Relaxed structures: ZrCoBC

Films of ZrCoBC with (100) faces were cut to different thicknesses. Each has the bulk's composition, and bare surfaces. Indices refer to the conventional cell of the ordered crystal (P4/nmm). The in-plane lattice was held at the bulk's, and all atoms relaxed.

ZrCoBC (P4/nmm), relaxed in PBEsol:
{"group": "P4/nmm", "origin": 2, "cell": {"a": 3.353, "c": 7.363}, "sites": [["B", "2c", 0.25, 0.25, 0.151], ["C", "2c", 0.25, 0.25, 0.3626], ["Co", "2a", 0.25, 0.75, 0], ["Zr", "2c", 0.25, 0.25, 0.6616]]}

The (100) surface of ZrCoBC (P4/nmm), 5.0 Å film, relaxed in r2SCAN:
12
Lattice="3.3739 0 0 0 7.4037 0 0 0 16.3531" pbc="T T F"
Co 1.687 0.023 6.481
C 0 2.677 6.485
B 0 1.195 6.597
Zr 0 4.819 6.639
Co 0 0.012 8.177
Zr 1.687 2.463 8.177
C 1.687 4.709 8.177
B 1.687 6.301 8.177
Zr 0 4.819 9.714
B 0 1.195 9.756
Co 1.687 0.023 9.872
C 0 2.677 9.868

The (100) surface of ZrCoBC (P4/nmm), 5.0 Å film, relaxed in PBEsol:
12
Lattice="3.3532 0 0 0 7.3633 0 0 0 16.3531" pbc="T T F"
Co 1.677 0.021 6.475
C 0 2.671 6.497
B 0 1.186 6.594
Zr 0 4.81 6.658
Co 0 0.003 8.177
Zr 1.677 2.438 8.177
C 1.677 4.67 8.177
B 1.677 6.256 8.177
Zr 0 4.81 9.695
B 0 1.186 9.759
Co 1.677 0.021 9.878
C 0 2.671 9.856

The (100) surface of ZrCoBC (P4/nmm), 6.7 Å film, relaxed in r2SCAN:
16
Lattice="3.3739 0 0 0 7.4037 0 0 0 18.0296" pbc="T T F"
Co 1.687 0.074 6.439
C 0 2.713 6.538
B 0 1.21 6.586
Zr 0 4.873 6.666
Zr 1.687 2.501 8.099
C 1.687 4.748 8.129
B 1.687 6.335 8.113
Co 0 0.022 8.16
B 0 1.069 9.917
C 0 2.656 9.9
Zr 0 4.902 9.931
Co 1.687 7.382 9.87
Zr 1.687 2.531 11.363
B 1.687 6.194 11.443
C 1.687 4.691 11.492
Co 0 7.33 11.591

The (100) surface of ZrCoBC (P4/nmm), 6.7 Å film, relaxed in PBEsol:
16
Lattice="3.3532 0 0 0 7.3633 0 0 0 18.0296" pbc="T T F"
Co 1.677 0.068 6.44
C 0 2.707 6.543
B 0 1.206 6.578
Zr 0 4.857 6.692
Zr 1.677 2.481 8.116
B 1.677 6.293 8.121
Co 0 0.022 8.16
C 1.677 4.712 8.156
B 0 1.07 9.909
C 0 2.651 9.874
Zr 0 4.883 9.914
Co 1.677 7.342 9.869
Zr 1.677 2.507 11.338
C 1.677 4.657 11.486
B 1.677 6.158 11.452
Co 0 7.296 11.59

The (100) surface of ZrCoBC (P4/nmm), 8.4 Å film, relaxed in r2SCAN:
20
Lattice="3.3739 0 0 0 7.4037 0 0 0 19.7061" pbc="T T F"
Co 1.687 0.049 6.43
C 0 2.687 6.516
B 0 1.197 6.578
Zr 0 4.829 6.665
C 1.687 4.723 8.146
B 1.687 6.311 8.104
Co 0 7.4 8.131
Zr 1.687 2.476 8.162
B 0 1.09 9.853
C 0 2.655 9.853
Zr 0 4.874 9.853
Co 1.687 7.373 9.853
Zr 1.687 2.476 11.544
C 1.687 4.723 11.56
B 1.687 6.311 11.602
Co 0 7.4 11.575
Zr 0 4.829 13.042
B 0 1.197 13.128
C 0 2.687 13.19
Co 1.687 0.049 13.276

The (100) surface of ZrCoBC (P4/nmm), 8.4 Å film, relaxed in PBEsol:
20
Lattice="3.3532 0 0 0 7.3633 0 0 0 19.7061" pbc="T T F"
Co 1.677 0.046 6.44
C 0 2.684 6.537
B 0 1.192 6.584
Zr 0 4.819 6.695
B 1.677 6.265 8.112
Co 0 7.356 8.139
Zr 1.677 2.455 8.176
C 1.677 4.685 8.168
B 0 1.087 9.853
C 0 2.646 9.853
Zr 0 4.854 9.853
Co 1.677 7.329 9.853
Zr 1.677 2.455 11.53
C 1.677 4.685 11.538
B 1.677 6.265 11.594
Co 0 7.356 11.567
Zr 0 4.819 13.011
B 0 1.192 13.122
C 0 2.684 13.169
Co 1.677 0.046 13.267

The (100) surface of ZrCoBC (P4/nmm), 10.1 Å film, relaxed in r2SCAN:
24
Lattice="3.3739 0 0 0 7.4037 0 0 0 21.3827" pbc="T T F"
Co 1.687 0.074 6.411
C 0 2.717 6.514
B 0 1.224 6.565
Zr 0 4.86 6.659
Co 0 0.022 8.116
C 1.687 4.753 8.145
B 1.687 6.339 8.09
Zr 1.687 2.504 8.153
Co 1.687 0.001 9.827
B 0 1.103 9.842
C 0 2.674 9.861
Zr 0 4.9 9.897
Zr 1.687 2.504 11.485
C 1.687 4.729 11.521
B 1.687 6.3 11.541
Co 0 7.403 11.556
C 0 2.651 13.238
Zr 0 4.899 13.23
B 0 1.065 13.293
Co 1.687 7.382 13.267
Zr 1.687 2.544 14.723
B 1.687 6.18 14.818
C 1.687 4.687 14.868
Co 0 7.329 14.972

The (100) surface of ZrCoBC (P4/nmm), 10.1 Å film, relaxed in PBEsol:
24
Lattice="3.3532 0 0 0 7.3633 0 0 0 21.3827" pbc="T T F"
Co 1.677 0.071 6.427
C 0 2.714 6.537
B 0 1.222 6.575
Zr 0 4.851 6.697
Co 0 0.021 8.13
B 1.677 6.295 8.105
Zr 1.677 2.486 8.175
C 1.677 4.717 8.178
Co 1.677 0.002 9.833
B 0 1.107 9.845
C 0 2.67 9.86
Zr 0 4.88 9.899
Zr 1.677 2.483 11.484
C 1.677 4.693 11.523
B 1.677 6.256 11.538
Co 0 7.362 11.55
C 0 2.646 13.205
Zr 0 4.878 13.207
B 0 1.068 13.278
Co 1.677 7.343 13.253
Zr 1.677 2.512 14.686
C 1.677 4.649 14.845
B 1.677 6.142 14.808
Co 0 7.292 14.956
